Relaxed structures: MgPbS2

Films of MgPbS2 with (11-20) faces were cut to different thicknesses. Each has the bulk's composition, and bare surfaces. Indices refer to the conventional cell of the ordered crystal (R-3m). The in-plane lattice was held at the bulk's, and all atoms relaxed.

MgPbS2 (R-3m), relaxed in HSE06:
{"group": "R-3m", "cell": {"a": 3.925, "c": 19.743}, "sites": [["Mg", "3b", 0, 0, 0.5], ["Pb", "3a", 0, 0, 0], ["S", "6c", 0, 0, 0.2376]]}

The (11-20) surface of MgPbS2 (R-3m), 3.9 Å film, relaxed in HSE06:
8
Lattice="6.9582 -0.0024 0 -2.2135 6.4307 0 0 0 14.9495" pbc="T T F"
Pb -1.107 3.215 6.453
S 1.353 1.291 6.601
S 3.392 5.138 6.601
Mg 3.479 -0.001 7.256
Mg 2.372 3.214 7.694
S 4.499 1.922 8.349
S 0.246 4.506 8.349
Pb 0 0 8.497

The (11-20) surface of MgPbS2 (R-3m), 3.9 Å film, relaxed in PBEsol:
8
Lattice="6.9128 -0.0019 0 -2.1986 6.3873 0 0 0 14.9495" pbc="T T F"
Pb -1.099 3.194 6.463
S 1.332 1.294 6.578
S 3.382 5.091 6.578
Mg 3.456 -0.001 7.241
Mg 2.357 3.193 7.709
S 4.482 1.898 8.371
S 0.233 4.488 8.371
Pb 0 0 8.487

The (11-20) surface of MgPbS2 (R-3m), 3.9 Å film, relaxed in r2SCAN:
8
Lattice="6.9859 0.008 0 -2.2127 6.4283 0 0 0 14.9495" pbc="T T F"
Pb -1.106 3.214 6.453
S 1.365 1.291 6.598
S 3.408 5.145 6.598
Mg 3.493 0.004 7.254
Mg 2.387 3.218 7.695
S 4.515 1.931 8.351
S 0.259 4.506 8.351
Pb 0 0 8.497

The (11-20) surface of MgPbS2 (R-3m), 3.9 Å film, relaxed in r2SCAN+rVV10:
8
Lattice="6.9656 0.0122 0 -2.2024 6.3983 0 0 0 14.9495" pbc="T T F"
Pb -1.101 3.199 6.453
S 1.359 1.285 6.592
S 3.404 5.125 6.592
Mg 3.483 0.006 7.251
Mg 2.382 3.205 7.699
S 4.505 1.926 8.358
S 0.258 4.485 8.358
Pb 0 0 8.497

The (11-20) surface of MgPbS2 (R-3m), 5.8 Å film, relaxed in HSE06:
12
Lattice="6.9582 -0.0024 0 -2.2135 6.4307 0 0 0 16.899" pbc="T T F"
Pb -1.107 3.215 6.392
S 1.611 1.532 6.541
S 3.133 4.896 6.541
Mg 3.479 -0.001 6.85
Pb 0 0 8.449
S 4.655 1.827 8.449
Mg 2.372 3.214 8.449
S 0.089 4.602 8.449
Mg 3.479 -0.001 10.049
S 1.611 1.532 10.358
S 3.133 4.896 10.358
Pb -1.107 3.215 10.507

The (11-20) surface of MgPbS2 (R-3m), 5.8 Å film, relaxed in PBEsol:
12
Lattice="6.9128 -0.0019 0 -2.1986 6.3873 0 0 0 16.899" pbc="T T F"
Pb -1.099 3.194 6.396
S 1.569 1.545 6.546
S 3.145 4.84 6.546
Mg 3.456 -0.001 6.851
Pb 0 0 8.449
S 4.613 1.791 8.449
Mg 2.357 3.193 8.449
S 0.102 4.594 8.449
Mg 3.456 -0.001 10.048
S 1.569 1.545 10.353
S 3.145 4.84 10.353
Pb -1.099 3.194 10.503

The (11-20) surface of MgPbS2 (R-3m), 5.8 Å film, relaxed in r2SCAN:
12
Lattice="6.9859 0.008 0 -2.2127 6.4283 0 0 0 16.899" pbc="T T F"
Pb -1.106 3.214 6.388
S 1.616 1.534 6.538
S 3.157 4.902 6.538
Mg 3.493 0.004 6.844
Pb 0 0 8.449
S 4.667 1.828 8.449
Mg 2.387 3.218 8.449
S 0.106 4.608 8.449
Mg 3.493 0.004 10.055
S 1.616 1.534 10.361
S 3.157 4.902 10.361
Pb -1.106 3.214 10.511

The (11-20) surface of MgPbS2 (R-3m), 5.8 Å film, relaxed in r2SCAN+rVV10:
12
Lattice="6.9656 0.0122 0 -2.2024 6.3983 0 0 0 16.899" pbc="T T F"
Pb -1.101 3.199 6.388
S 1.601 1.533 6.539
S 3.162 4.877 6.539
Mg 3.483 0.006 6.845
Pb 0 0 8.449
S 4.649 1.819 8.449
Mg 2.382 3.205 8.449
S 0.114 4.591 8.449
Mg 3.483 0.006 10.054
S 1.601 1.533 10.36
S 3.162 4.877 10.36
Pb -1.101 3.199 10.511

The (11-20) surface of MgPbS2 (R-3m), 7.8 Å film, relaxed in HSE06:
16
Lattice="6.9582 -0.0024 0 -2.2135 6.4307 0 0 0 18.8484" pbc="T T F"
Pb -1.107 3.215 6.059
S 1.398 1.33 6.153
S 3.347 5.098 6.153
Mg 3.479 -0.001 6.807
Mg 2.372 3.214 7.322
S 4.505 1.898 7.972
S 0.239 4.531 7.972
Pb 0 0 8.086
Pb -1.107 3.215 10.762
S 1.346 1.315 10.877
S 3.399 5.113 10.877
Mg 3.479 -0.001 11.527
Mg 2.372 3.214 12.042
S 4.454 1.883 12.695
S 0.291 4.545 12.695
Pb 0 0 12.79

The (11-20) surface of MgPbS2 (R-3m), 7.8 Å film, relaxed in PBEsol:
16
Lattice="6.9128 -0.0019 0 -2.1986 6.3873 0 0 0 18.8484" pbc="T T F"
Pb -1.099 3.194 6.228
S 1.398 1.373 6.257
S 3.316 5.013 6.257
Mg 3.456 -0.001 6.888
Mg 2.357 3.193 7.551
S 4.483 1.84 8.147
S 0.231 4.546 8.147
Pb 0 0 8.182
S 1.331 1.352 10.702
Pb -1.099 3.194 10.667
S 3.384 5.033 10.702
Mg 3.456 -0.001 11.298
Mg 2.357 3.193 11.96
Pb 0 0 12.62
S 4.415 1.819 12.591
S 0.299 4.566 12.591

The (11-20) surface of MgPbS2 (R-3m), 7.8 Å film, relaxed in r2SCAN:
16
Lattice="6.9859 0.008 0 -2.2127 6.4283 0 0 0 18.8484" pbc="T T F"
Pb -1.106 3.214 6.115
S 1.42 1.343 6.193
S 3.353 5.093 6.193
Mg 3.493 0.004 6.843
Mg 2.387 3.218 7.392
S 4.521 1.896 8.033
S 0.252 4.541 8.033
Pb 0 0 8.126
Pb -1.106 3.214 10.723
S 1.358 1.327 10.816
S 3.415 5.11 10.816
Mg 3.493 0.004 11.457
Mg 2.387 3.218 12.005
Pb 0 0 12.733
S 4.46 1.879 12.656
S 0.313 4.558 12.656

The (11-20) surface of MgPbS2 (R-3m), 7.8 Å film, relaxed in r2SCAN+rVV10:
16
Lattice="6.9656 0.0122 0 -2.2024 6.3983 0 0 0 18.8484" pbc="T T F"
S 1.421 1.351 6.227
Pb -1.101 3.199 6.17
S 3.342 5.059 6.227
Mg 3.483 0.006 6.872
Mg 2.382 3.205 7.465
S 4.508 1.878 8.091
S 0.255 4.532 8.091
Pb 0 0 8.159
Pb -1.101 3.199 10.689
S 1.356 1.333 10.757
S 3.407 5.077 10.757
Mg 3.483 0.006 11.383
Mg 2.382 3.205 11.977
S 4.444 1.86 12.621
S 0.32 4.551 12.621
Pb 0 0 12.679

The (11-20) surface of MgPbS2 (R-3m), 9.7 Å film, relaxed in HSE06:
20
Lattice="6.9582 -0.0024 0 -2.2135 6.4307 0 0 0 20.7979" pbc="T T F"
Pb -1.107 3.215 6.335
S 1.495 1.53 6.496
S 3.249 4.898 6.496
Mg 3.479 -0.001 6.878
Pb 0 0 8.264
S 4.579 1.737 8.274
Mg 2.372 3.214 8.286
S 0.166 4.692 8.274
Mg 3.479 -0.001 10.399
S 1.629 1.664 10.399
Pb -1.107 3.215 10.399
S 3.116 4.764 10.399
Pb 0 0 12.534
S 4.579 1.737 12.523
Mg 2.372 3.214 12.512
S 0.166 4.692 12.523
Mg 3.479 -0.001 13.92
S 1.495 1.53 14.302
S 3.249 4.898 14.302
Pb -1.107 3.215 14.463

The (11-20) surface of MgPbS2 (R-3m), 9.7 Å film, relaxed in PBEsol:
20
Lattice="6.9128 -0.0019 0 -2.1986 6.3873 0 0 0 20.7979" pbc="T T F"
Pb -1.099 3.194 6.396
S 1.47 1.542 6.516
S 3.244 4.844 6.516
Mg 3.456 -0.001 6.875
Pb 0 0 8.306
S 4.533 1.699 8.328
Mg 2.357 3.193 8.308
S 0.182 4.687 8.328
Mg 3.456 -0.001 10.399
S 1.574 1.667 10.399
Pb -1.099 3.194 10.399
S 3.14 4.718 10.399
Pb 0 0 12.492
S 4.533 1.699 12.469
Mg 2.357 3.193 12.49
S 0.182 4.687 12.469
Mg 3.456 -0.001 13.923
S 1.47 1.542 14.282
S 3.244 4.844 14.282
Pb -1.099 3.194 14.402

The (11-20) surface of MgPbS2 (R-3m), 9.7 Å film, relaxed in r2SCAN:
20
Lattice="6.9859 0.008 0 -2.2127 6.4283 0 0 0 20.7979" pbc="T T F"
Pb -1.106 3.214 6.34
S 1.504 1.533 6.494
S 3.269 4.903 6.494
Mg 3.493 0.004 6.87
Pb 0 0 8.27
S 4.591 1.737 8.283
Mg 2.387 3.218 8.287
S 0.183 4.699 8.283
Mg 3.493 0.004 10.399
S 1.631 1.669 10.399
Pb -1.106 3.214 10.399
S 3.142 4.767 10.399
Pb 0 0 12.528
S 4.591 1.737 12.515
Mg 2.387 3.218 12.511
S 0.183 4.699 12.515
Mg 3.493 0.004 13.928
S 1.504 1.533 14.304
S 3.269 4.903 14.304
Pb -1.106 3.214 14.458

The (11-20) surface of MgPbS2 (R-3m), 9.7 Å film, relaxed in r2SCAN+rVV10:
20
Lattice="6.9656 0.0122 0 -2.2024 6.3983 0 0 0 20.7979" pbc="T T F"
Pb -1.101 3.199 6.361
S 1.494 1.531 6.506
S 3.269 4.879 6.506
Mg 3.483 0.006 6.872
Pb 0 0 8.292
S 4.571 1.725 8.303
Mg 2.382 3.205 8.299
S 0.192 4.686 8.303
Mg 3.483 0.006 10.399
S 1.613 1.667 10.399
Pb -1.101 3.199 10.399
S 3.15 4.743 10.399
Pb 0 0 12.506
S 4.571 1.725 12.495
Mg 2.382 3.205 12.499
S 0.192 4.686 12.495
Mg 3.483 0.006 13.926
S 1.494 1.531 14.292
S 3.269 4.879 14.292
Pb -1.101 3.199 14.437
